Relaxed structures: Ti3Ni2Au3

In Ti3Ni2Au3, one Au atom in 9 was replaced by Pt or Hg. All runs used one cell of 24 atoms, in which the atoms and the lattice relaxed.

Ti3Ni2Au3 (started in P-62m), relaxed in PBEsol:
{"group": "P31m", "cell": {"a": 6.737, "c": 3.029}, "sites": [["Au", "3c", 0, 0.7558, 0.5001], ["Ni", "2b", "1/3", "2/3", 0.4999], ["Ti", "3c", 0, 0.4129, 0]]}

Ti3Ni2Au3 (P-62m), relaxed in r2SCAN+rVV10:
{"group": "P-62m", "cell": {"a": 6.751, "c": 3.042}, "sites": [["Au", "3g", 0, 0.7557, 0.5], ["Ni", "2d", "1/3", "2/3", 0.5], ["Ti", "3f", 0, 0.4134, 0]]}

Ti3Ni2Au3 (P-62m), relaxed in HSE06:
{"group": "P-62m", "cell": {"a": 6.785, "c": 3.034}, "sites": [["Au", "3f", 0, 0.7554, 0], ["Ni", "2c", "1/3", "2/3", 0], ["Ti", "3g", 0, 0.4158, 0.5]]}

Pt substituting for Au in Ti3Ni2Au3 (P-62m), 1 in 9, relaxed in r2SCAN:
24
Lattice="-3.3808 5.8446 3.0532 -3.3808 -5.8446 3.0532 6.7626 0 3.0543" pbc="T T T"
Au 0.833 -1.424 1.538
Au -1.636 0 1.534
Au 0.833 1.424 1.538
Ti 2.86 0 3.046
Ti -1.396 -2.44 3.051
Ti -1.396 2.44 3.051
Ni -3.396 -1.949 4.542
Ni -3.396 1.949 4.542
Ni -0.011 -3.884 4.608
Ni 3.385 -1.961 4.591
Au 0.834 -1.427 4.578
Au -1.644 0 4.568
Au 0.834 1.427 4.578
Ni 3.385 1.961 4.591
Ni -0.011 3.884 4.608
Ti 1.971 -3.476 6.095
Ti -1.421 -2.365 6.122
Ti -3.898 0 6.127
Ti 2.802 0 6.096
Ti -1.421 2.365 6.122
Ti 1.971 3.476 6.095
Au 0.809 -1.398 7.625
Pt -1.69 0 7.637
Au 0.809 1.398 7.625

Pt substituting for Au in Ti3Ni2Au3 (P-62m), 1 in 9, relaxed in PBEsol:
24
Lattice="-3.3593 5.8111 3.0288 -3.3593 -5.8111 3.0288 6.7206 0 3.031" pbc="T T T"
Au 0.827 -1.415 1.527
Au -1.624 0 1.519
Au 0.827 1.415 1.527
Ti -1.384 -2.422 3.027
Ti 2.83 0 3.023
Ti -1.384 2.422 3.027
Ni -3.374 -1.937 4.508
Au 0.827 -1.419 4.542
Au -1.632 0 4.531
Au 0.827 1.419 4.542
Ni -3.374 1.937 4.508
Ni -0.008 -3.866 4.574
Ni 3.364 -1.949 4.551
Ni 3.364 1.949 4.551
Ni -0.008 3.866 4.574
Ti 1.965 -3.458 6.047
Ti 2.776 0 6.048
Ti 1.965 3.458 6.047
Ti -1.408 -2.346 6.073
Ti -3.886 0 6.078
Ti -1.408 2.346 6.073
Au 0.804 -1.39 7.566
Pt -1.667 0 7.577
Au 0.804 1.39 7.566

Pt substituting for Au in Ti3Ni2Au3 (P-62m), 1 in 9, relaxed in r2SCAN+rVV10:
24
Lattice="-3.3676 5.8236 3.0411 -3.3676 -5.8236 3.0411 6.736 0 3.042" pbc="T T T"
Au 0.829 -1.418 1.532
Au -1.628 0 1.528
Au 0.829 1.418 1.532
Ti -1.387 -2.431 3.039
Ti 2.842 0 3.036
Ti -1.387 2.431 3.039
Ni -3.382 -1.941 4.521
Ni -3.382 1.941 4.521
Ni -0.01 -3.872 4.594
Ni 3.372 -1.955 4.572
Au 0.829 -1.421 4.56
Au -1.636 0 4.55
Au 0.829 1.421 4.56
Ni 3.372 1.955 4.572
Ni -0.01 3.872 4.594
Ti 1.965 -3.465 6.071
Ti -1.416 -2.354 6.097
Ti -3.888 0 6.102
Ti 2.786 0 6.071
Ti -1.416 2.354 6.097
Ti 1.965 3.465 6.071
Au 0.805 -1.392 7.595
Pt -1.677 0 7.607
Au 0.805 1.392 7.595

Pt substituting for Au in Ti3Ni2Au3 (P-62m), 1 in 9, relaxed in HSE06:
24
Lattice="-3.3884 5.8543 3.0281 -3.3884 -5.8543 3.0281 6.7795 0 3.0312" pbc="T T T"
Au 0.835 -1.425 1.525
Au -1.641 0 1.516
Au 0.835 1.425 1.525
Ti -1.41 -2.449 3.028
Ti 2.891 0 3.02
Ti -1.41 2.449 3.028
Ni -3.403 -1.953 4.512
Au 0.841 -1.428 4.545
Au -1.646 0 4.534
Au 0.841 1.428 4.545
Ni -3.403 1.953 4.512
Ni -0.015 -3.885 4.567
Ni 3.395 -1.964 4.552
Ni 3.395 1.964 4.552
Ni -0.015 3.885 4.567
Ti 1.968 -3.475 6.044
Ti 2.838 0 6.048
Ti 1.968 3.475 6.044
Ti -1.433 -2.379 6.073
Ti -3.88 0 6.079
Ti -1.433 2.379 6.073
Au 0.813 -1.4 7.564
Pt -1.71 0 7.575
Au 0.813 1.4 7.564

Hg substituting for Au in Ti3Ni2Au3 (P-62m), 1 in 9, relaxed in r2SCAN:
24
Lattice="-3.3924 5.8872 3.0646 -3.3924 -5.8872 3.0646 6.7866 0 3.0666" pbc="T T T"
Au 0.825 -1.441 1.524
Au -1.674 0 1.537
Au 0.825 1.441 1.524
Ti -1.404 -2.418 3.07
Ti 2.779 0 3.075
Ti -1.404 2.418 3.07
Ni 0.007 -3.93 4.559
Ni -3.386 -1.965 4.618
Ni 3.386 -1.954 4.615
Au 0.823 -1.44 4.599
Au -1.67 0 4.597
Au 0.823 1.44 4.599
Ni -3.386 1.965 4.618
Ni 3.386 1.954 4.615
Ni 0.007 3.93 4.559
Ti 1.99 -3.416 6.146
Ti -1.386 -2.491 6.111
Ti -4.016 0 6.114
Ti 2.799 0 6.138
Ti -1.386 2.491 6.111
Ti 1.99 3.416 6.146
Au 0.845 -1.461 7.674
Hg -1.596 0 7.654
Au 0.845 1.461 7.674

Hg substituting for Au in Ti3Ni2Au3 (P-62m), 1 in 9, relaxed in PBEsol:
24
Lattice="-3.3787 5.8598 3.0295 -3.3787 -5.8598 3.0295 6.757 0 3.029" pbc="T T T"
Au 0.819 -1.431 1.506
Au -1.664 0 1.521
Au 0.819 1.431 1.506
Ti -1.395 -2.405 3.033
Ti 2.763 0 3.039
Ti -1.395 2.405 3.033
Ni 0.003 -3.908 4.511
Au 0.818 -1.43 4.543
Au -1.659 0 4.541
Au 0.818 1.43 4.543
Ni 0.003 3.908 4.511
Ni -3.372 -1.956 4.56
Ni 3.372 -1.946 4.56
Ni 3.372 1.946 4.56
Ni -3.372 1.956 4.56
Ti -1.381 -2.468 6.042
Ti -3.998 0 6.044
Ti -1.381 2.468 6.042
Ti 1.98 -3.408 6.073
Ti 2.78 0 6.065
Ti 1.98 3.408 6.073
Au 0.839 -1.45 7.582
Hg -1.595 0 7.57
Au 0.839 1.45 7.582

Hg substituting for Au in Ti3Ni2Au3 (P-62m), 1 in 9, relaxed in r2SCAN+rVV10:
24
Lattice="-3.3804 5.8639 3.0527 -3.3804 -5.8639 3.0527 6.761 0 3.053" pbc="T T T"
Au 0.821 -1.434 1.518
Au -1.666 0 1.531
Au 0.821 1.434 1.518
Ti -1.399 -2.405 3.057
Ti 2.768 0 3.062
Ti -1.399 2.405 3.057
Ni 0.006 -3.914 4.538
Ni 0.006 3.914 4.538
Ni -3.374 -1.957 4.602
Ni 3.373 -1.946 4.597
Au 0.819 -1.433 4.578
Au -1.662 0 4.579
Au 0.819 1.433 4.578
Ni 3.373 1.946 4.597
Ni -3.374 1.957 4.602
Ti 1.981 -3.406 6.121
Ti -1.379 -2.477 6.087
Ti -4.004 0 6.09
Ti 2.785 0 6.114
Ti -1.379 2.477 6.087
Ti 1.981 3.406 6.121
Au 0.839 -1.453 7.642
Hg -1.593 0 7.625
Au 0.839 1.453 7.642

Hg substituting for Au in Ti3Ni2Au3 (P-62m), 1 in 9, relaxed in HSE06:
24
Lattice="-3.3944 5.8936 3.044 -3.3944 -5.8936 3.044 6.791 0 3.0463" pbc="T T T"
Au 0.827 -1.446 1.515
Au -1.675 0 1.526
Au 0.827 1.446 1.515
Ti -1.409 -2.43 3.049
Ti -1.409 2.43 3.049
Ti 2.779 0 3.056
Ni 0.009 -3.939 4.545
Ni 0.009 3.939 4.545
Ni -3.39 -1.966 4.585
Ni 3.39 -1.958 4.571
Au 0.824 -1.446 4.569
Au -1.674 0 4.563
Au 0.824 1.446 4.569
Ni -3.39 1.966 4.585
Ni 3.39 1.958 4.571
Ti 1.997 -3.408 6.104
Ti -1.396 -2.495 6.071
Ti -4.014 0 6.076
Ti 2.81 0 6.092
Ti -1.396 2.495 6.071
Ti 1.997 3.408 6.104
Au 0.846 -1.459 7.62
Hg -1.594 0 7.607
Au 0.846 1.459 7.62
